Relaxed structures: BeCdZnTe3

Films of BeCdZnTe3 with (11-20) faces were cut to different thicknesses. Each has the bulk's composition, and bare surfaces. Indices refer to the conventional cell of the ordered crystal (P3m1). The in-plane lattice was held at the bulk's, and all atoms relaxed.

BeCdZnTe3 (P3m1), relaxed in HSE06 (VASP):
{"group": "P3m1", "cell": {"a": 4.307, "c": 10.719}, "sites": [["Be", "1b", "1/3", "2/3", 0.8415], ["Cd", "1a", 0, 0, 0.5127], ["Te", "1a", 0, 0, 0.7751], ["Te", "1b", "1/3", "2/3", 0.068], ["Te", "1c", "2/3", "1/3", 0.3992], ["Zn", "1c", "2/3", "1/3", 0.1534]]}

BeCdZnTe3 (P3m1), relaxed in r2SCAN (VASP):
{"group": "P3m1", "cell": {"a": 4.308, "c": 10.713}, "sites": [["Be", "1b", "1/3", "2/3", 0.8418], ["Cd", "1a", 0, 0, 0.5122], ["Te", "1a", 0, 0, 0.7745], ["Te", "1b", "1/3", "2/3", 0.0695], ["Te", "1c", "2/3", "1/3", 0.3984], ["Zn", "1c", "2/3", "1/3", 0.1536]]}

The (11-20) surface of BeCdZnTe3 (P3m1), 4.3 Å film, relaxed in HSE06 (VASP):
12
Lattice="10.7195 0 0 0 7.4598 0 0 0 15.1358" pbc="T T F"
Te 6.565 5.995 6.035
Te 10.063 1.161 6.299
Te 2.561 3.472 6.61
Zn 8.893 6.44 7.136
Be 1.516 1.409 7.242
Cd 5.241 3.901 7.311
Cd 5.241 0.172 7.825
Be 1.516 5.139 7.893
Zn 8.893 2.71 8
Te 2.561 7.202 8.525
Te 10.063 4.891 8.837
Te 6.565 2.266 9.101

The (11-20) surface of BeCdZnTe3 (P3m1), 4.3 Å film, relaxed in PBEsol (VASP):
12
Lattice="10.6146 0 0 0 7.3965 0 0 0 15.1358" pbc="T T F"
Te 6.505 5.945 6.034
Te 9.952 1.145 6.297
Te 2.545 3.444 6.581
Zn 8.798 6.385 7.152
Be 1.502 1.399 7.256
Cd 5.194 3.871 7.32
Cd 5.194 0.173 7.815
Be 1.502 5.098 7.88
Zn 8.798 2.687 7.984
Te 2.545 7.142 8.555
Te 9.952 4.844 8.839
Te 6.505 2.246 9.102

The (11-20) surface of BeCdZnTe3 (P3m1), 4.3 Å film, relaxed in r2SCAN (VASP):
12
Lattice="10.7133 0 0 0 7.462 0 0 0 15.1358" pbc="T T F"
Te 6.573 5.995 6.029
Te 10.042 1.153 6.311
Te 2.57 3.471 6.604
Zn 8.875 6.443 7.149
Be 1.514 1.409 7.248
Cd 5.244 3.914 7.33
Cd 5.244 0.183 7.806
Be 1.514 5.14 7.888
Zn 8.875 2.712 7.987
Te 2.57 7.202 8.532
Te 10.042 4.884 8.825
Te 6.573 2.264 9.106

The (11-20) surface of BeCdZnTe3 (P3m1), 6.4 Å film, relaxed in HSE06 (VASP):
18
Lattice="10.7195 0 0 0 7.4598 0 0 0 17.2716" pbc="T T F"
Te 6.392 6.284 6.094
Te 10.066 1.228 6.328
Te 2.401 3.614 6.564
Cd 5.153 3.918 6.808
Zn 8.866 6.438 6.873
Be 1.574 1.421 7.118
Zn 9.247 2.293 8.636
Te 6.564 2.354 8.636
Be 1.749 4.806 8.636
Te 10.005 4.86 8.636
Cd 5.482 7.214 8.636
Te 2.567 7.266 8.636
Be 1.574 1.421 10.154
Zn 8.866 6.438 10.399
Cd 5.153 3.918 10.464
Te 2.401 3.614 10.708
Te 10.066 1.228 10.944
Te 6.392 6.284 11.178

The (11-20) surface of BeCdZnTe3 (P3m1), 6.4 Å film, relaxed in PBEsol (VASP):
18
Lattice="10.6146 0 0 0 7.3965 0 0 0 17.2716" pbc="T T F"
Te 6.329 6.239 6.103
Te 9.952 1.219 6.336
Te 2.374 3.595 6.56
Cd 5.102 3.903 6.869
Zn 8.766 6.391 6.923
Be 1.557 1.413 7.146
Te 6.518 2.311 8.636
Zn 9.172 2.252 8.636
Be 1.741 4.769 8.636
Te 9.901 4.802 8.636
Cd 5.439 7.125 8.636
Te 2.56 7.187 8.636
Be 1.557 1.413 10.125
Zn 8.766 6.391 10.349
Cd 5.102 3.903 10.402
Te 2.374 3.595 10.711
Te 9.952 1.219 10.936
Te 6.329 6.239 11.168

The (11-20) surface of BeCdZnTe3 (P3m1), 6.4 Å film, relaxed in r2SCAN (VASP):
18
Lattice="10.7133 0 0 0 7.462 0 0 0 17.2716" pbc="T T F"
Te 6.403 6.284 6.09
Te 10.043 1.221 6.335
Te 2.405 3.621 6.548
Cd 5.153 3.93 6.832
Zn 8.853 6.446 6.903
Be 1.572 1.425 7.107
Te 6.568 2.343 8.636
Zn 9.235 2.287 8.636
Be 1.748 4.808 8.636
Te 9.984 4.852 8.636
Cd 5.489 7.199 8.636
Te 2.574 7.275 8.636
Be 1.572 1.425 10.164
Cd 5.153 3.93 10.44
Zn 8.853 6.446 10.368
Te 2.405 3.621 10.724
Te 10.043 1.221 10.937
Te 6.403 6.284 11.182

The (11-20) surface of BeCdZnTe3 (P3m1), 8.5 Å film, relaxed in HSE06 (VASP):
24
Lattice="10.7195 0 0 0 7.4598 0 0 0 19.4074" pbc="T T F"
Te 6.453 6.238 5.938
Te 10.053 1.239 6.287
Te 2.393 3.638 6.63
Cd 5.138 3.998 6.895
Zn 8.862 6.468 6.929
Be 1.519 1.458 7.191
Cd 5.379 7.306 8.314
Zn 9.135 2.379 8.482
Be 1.742 4.872 8.637
Te 6.479 2.396 8.703
Te 10.004 4.897 8.686
Te 2.518 7.329 8.692
Te 10.004 1.167 10.721
Te 2.518 3.599 10.715
Te 6.479 6.126 10.705
Be 1.742 1.142 10.771
Zn 9.135 6.109 10.926
Cd 5.379 3.576 11.093
Be 1.519 5.188 12.216
Cd 5.138 0.269 12.512
Zn 8.862 2.738 12.479
Te 2.393 7.368 12.777
Te 10.053 4.969 13.12
Te 6.453 2.508 13.469

The (11-20) surface of BeCdZnTe3 (P3m1), 8.5 Å film, relaxed in PBEsol (VASP):
24
Lattice="10.6146 0 0 0 7.3965 0 0 0 19.4074" pbc="T T F"
Te 6.397 6.187 5.951
Te 9.935 1.236 6.307
Te 2.367 3.621 6.631
Cd 5.086 3.99 6.964
Zn 8.762 6.423 6.977
Be 1.501 1.453 7.222
Cd 5.336 7.222 8.319
Zn 9.048 2.349 8.5
Be 1.736 4.832 8.649
Te 6.422 2.36 8.722
Te 9.9 4.846 8.697
Te 2.506 7.257 8.705
Te 9.9 1.148 10.71
Te 2.506 3.559 10.703
Te 6.422 6.058 10.685
Be 1.736 1.134 10.759
Zn 9.048 6.047 10.907
Cd 5.336 3.524 11.088
Be 1.501 5.151 12.186
Cd 5.086 0.292 12.443
Zn 8.762 2.725 12.43
Te 2.367 7.319 12.776
Te 9.935 4.934 13.1
Te 6.397 2.489 13.457

The (11-20) surface of BeCdZnTe3 (P3m1), 8.5 Å film, relaxed in r2SCAN (VASP):
24
Lattice="10.7133 0 0 0 7.462 0 0 0 19.4074" pbc="T T F"
Te 6.471 6.235 5.933
Te 10.026 1.244 6.304
Te 2.4 3.643 6.611
Cd 5.14 4.013 6.918
Zn 8.85 6.487 6.959
Be 1.517 1.463 7.185
Cd 5.384 7.289 8.309
Zn 9.12 2.38 8.498
Be 1.741 4.872 8.627
Te 6.478 2.383 8.706
Te 9.984 4.894 8.684
Te 2.525 7.331 8.685
Te 9.984 1.163 10.723
Te 2.525 3.6 10.723
Te 6.478 6.114 10.701
Be 1.741 1.141 10.78
Zn 9.12 6.111 10.91
Cd 5.384 3.558 11.099
Be 1.517 5.194 12.223
Zn 8.85 2.756 12.448
Cd 5.14 0.282 12.489
Te 2.4 7.374 12.797
Te 10.026 4.975 13.103
Te 6.471 2.504 13.474
